Tetragonal Sc5Ni4Zn from first principles

The starting structure is a calculated one from the Alexandria database (agm003644242).

How was it computed?
We optimised the atoms and lattice with plane-wave r2SCAN in our DFT code, keeping the symmetry. We then ran the hybrid HSE06 (our DFT code) on the result. For comparison we relaxed it with PBEsol (our DFT code).

Computing times, on virtual CPUs of a shared AMD EPYC server
Method | k-points | One run
r2SCAN (our DFT code) | 10×10×2 | 59 s on 1 CPU
r2SCAN (VASP) | 10×10×2 | not given
PBEsol (our DFT code) | 10×10×2 | 39 s on 1 CPU
r2SCAN (our DFT code, second run) | 10×10×2 | 54 s on 1 CPU
HSE06 (our DFT code) | 10×10×2 | 54 s on 6 CPUs
One run is the wall time to compute the 10-atom cell from scratch, at fixed geometry with those k-points, plus any analysis of its bands, orbitals and charges, which differs between methods.

The properties listed below are for a state with no moment on Ni. HSE06 tends to make a metal's bands too wide and its moments too large, so a GGA is often nearer to measurement. The density of states is a broadened average over interpolated bands, and can be 20% or more from the value at the Fermi level itself.

Where are the atoms?
The crystal is tetragonal (P4/mmm). Its primitive cell in JSON:
{"lattice_angstrom": [[3.1782, 0.0, 0.0], [0.0, 3.1782, 0.0], [0.0, 0.0, 15.9889]], "species": ["Sc", "Sc", "Sc", "Sc", "Sc", "Ni", "Ni", "Ni", "Ni", "Zn"], "fractional": [[0.0, 0.0, 0.0], [0.0, 0.0, 0.1952], [0.0, 0.0, 0.8048], [0.0, 0.0, 0.3892], [0.0, 0.0, 0.6108], [0.5, 0.5, 0.0975], [0.5, 0.5, 0.9025], [0.5, 0.5, 0.2938], [0.5, 0.5, 0.7062], [0.5, 0.5, 0.5]]}

What is known of its stability?
At 0 K, PBEsol finds no imaginary vibration at the zone centre, though the machine-learned potential SevenNet-0 finds it unstable, with imaginary vibration in a supercell of 40 atoms (down to 43i cm⁻¹).

What does the calculation predict?
Property | Method and value
Formation energy (eV/atom) | r2SCAN gives −0.467, PBEsol gives −0.473
Volume per atom (Å³) | r2SCAN gives 16.15, PBEsol gives 15.77
Bulk modulus (GPa) | PBEsol gives 110
Density of states at E_F (states/eV per atom) | r2SCAN gives 0.68, HSE06 gives 0.53, PBEsol gives 0.71

It has no band gap in r2SCAN, and the states at the Fermi level are mainly Sc d and Ni d. It has none in HSE06 either.